V3Cr3Au2 (R-3)

This crystal was built from V3Au (Pm-3n) by making a 2 + 2 superlattice of V and Cr (111) planes.

How was it computed?
PBEsol: plane-wave DFT (VASP), gave the structure
SevenNet-0: machine-learned potential, relaxed for itself
r2SCAN: meta-GGA DFT (Quantum ESPRESSO), at the PBEsol geometry

Computing times, on virtual CPUs of a shared Intel Xeon server
Method | k-points | One run
PBEsol (VASP) | 6×6×6 | not given
OFR2 (VASP) | 6×6×6 | not given
r2SCAN (Quantum ESPRESSO) | 6×6×6 | 72 min on 16 CPUs
SevenNet-0 | n/a | under 1 s on 1 CPU
One run is the wall time to compute the 16-atom cell from scratch, at fixed geometry with those k-points, plus any analysis of its bands, orbitals and charges, which differs between methods.

The properties listed below are for a state with no moment on Cr. The density of states is a broadened average over interpolated bands, and can be 20% or more from the value at the Fermi level itself.

Where are the atoms?
The crystal is trigonal (R-3). Its primitive cell in POSCAR format:
V3Cr3Au2
1.0
6.6708 0 0
-3.3354 5.7771 0
3.3354 -1.9257 5.5018
Cr V Au
6 6 4
Direct
0.1133 0.372 0.3842
0.8867 0.628 0.6158
0.372 0.8746 0.6158
0.628 0.1254 0.3842
0.1254 0.1133 0.6158
0.8746 0.8867 0.3842
0.6341 0.8742 0.8638
0.3659 0.1258 0.1362
0.8742 0.3762 0.1362
0.1258 0.6238 0.8638
0.6238 0.6341 0.1362
0.3762 0.3659 0.8638
0 0 0
0.5 0.5 0.5
0.2543 0.7457 0.2371
0.7457 0.2543 0.7629

What is known of its stability?
At 0 K, SevenNet-0 finds no imaginary vibration at the zone centre. In PBEsol it is unstable against its elements.

What does the calculation predict?
Property | Method and value
Formation energy (eV/atom) | PBEsol gives 0.092, SevenNet-0 gives 0.094
Volume per atom (Å³) | PBEsol gives 13.25, SevenNet-0 gives 13.96
Bulk modulus (GPa) | SevenNet-0 gives 178
Density of states within 0.4 eV of E_F (states/eV per atom) | PBEsol gives 1.31, r2SCAN gives 1.20

It has no band gap in PBEsol, and the states at the Fermi level are mainly Cr d and V d.